Trigonal BiAsSe2Te from first principles

BiAsSe2Te was modelled from SbGaSe2Te (R3m; itself made from Sb2Se2Te by substitution) by replacing Sb by Bi, then replacing Ga by As.

Method
We optimised the atoms and lattice with plane-wave PBE+D3(BJ) in VASP, keeping the symmetry. We then ran LAK (VASP) on the result. For comparison we relaxed it with the machine-learned potential PET-MAD-S 1.6+D3(BJ).

Computing times, on virtual CPUs of a shared server
Method | k-points | One run
PBE+D3(BJ) (VASP) | 7×7×7 | 61 s on 1 CPU
LAK (VASP) | 7×7×7 | 4.1 min on 1 CPU
PET-MAD-S 1.6+D3(BJ) | n/a | under 1 s on 1 CPU
One run is the wall time to compute the 5-atom cell from scratch, at fixed geometry with those k-points, plus any analysis of its bands, orbitals and charges, which differs between methods.

Spin-orbit coupling is left out of the properties listed below, though the crystal holds Bi and Te.

Properties
Method | Band gap (eV) | Formation energy (eV/atom) | Volume per atom (Å³) | Bulk modulus (GPa)
PBE+D3(BJ) | 0.00 | −0.229 | 26.67 | n/a
PET-MAD-S 1.6+D3(BJ) | n/a | −0.250 | 27.46 | 36
LAK | 0.33 | n/a | n/a | n/a

It has no band gap in PBE+D3(BJ).

Stability
At 0 K, PET-MAD-S 1.6+D3(BJ) finds no imaginary vibration in a supercell of 80 atoms.

Structure
The crystal is trigonal (R3m). Its primitive cell in POSCAR format:
BiAsSe2Te
1.0
2.0257 3.5086 0
-2.0257 3.5086 0
0 -2.339 9.3808
As Se Bi Te
1 2 1 1
Direct
0.4027 0.4027 0.2081
0.0096 0.0096 0.0289
0.2164 0.2164 0.6491
0.6088 0.6088 0.8264
0.7916 0.7916 0.3747

Bi has 6 Se at 2.87 to 3.01 Å; Te has 3 As at 2.81 Å.